Trigonal Ga8N5As3 from first principles

This crystal was derived from B8N5P3 (P3m1; itself made from BN by substitution) by replacing B by Ga, then replacing P by As.

Structure relaxed by rev-vdW-DF2 in the program VASP.

Computing times, on virtual CPUs of a shared server
Method | k-points | One run
rev-vdW-DF2 (VASP) | 11×11×1 | not given
SCAN (GPAW) | 11×11×1 | 7.1 min on 8 CPUs
One run is the wall time to compute the 16-atom cell from scratch, at fixed geometry with those k-points, plus any analysis of its bands, orbitals and charges, which differs between methods.

A machine-learned potential finds that this structure, once disturbed, distorts and gains at least 199 meV per atom. The density of states is a broadened average over interpolated bands, and can be 20% or more from the value at the Fermi level itself.

The crystal is trigonal (P3m1). Its primitive cell in fractional coordinates:
a, b, c = 3.209, 3.209, 32.197 Å; α, β, γ = 90°, 90°, 120°
Ga 0.3333 0.6667 0.1729
Ga 0.3333 0.6667 0.0963
Ga 0.3333 0.6667 0.4427
Ga 0.3333 0.6667 0.3322
Ga 0.3333 0.6667 0.6643
Ga 0.3333 0.6667 0.5532
Ga 0.3333 0.6667 0.9379
Ga 0.3333 0.6667 0.767
N 0 0 0.3319
N 0.6667 0.3333 0.442
N 0 0 0.5526
N 0.6667 0.3333 0.6624
N 0.6667 0.3333 0.9403
As 0 0 0.0419
As 0.6667 0.3333 0.2272
As 0 0 0.8352

Method | Formation energy (eV/atom) | Volume per atom (Å³) | Density of states within 0.4 eV of E_F (states/eV per atom)
rev-vdW-DF2 | −0.004 | 17.94 | 0.20

It has no band gap in rev-vdW-DF2.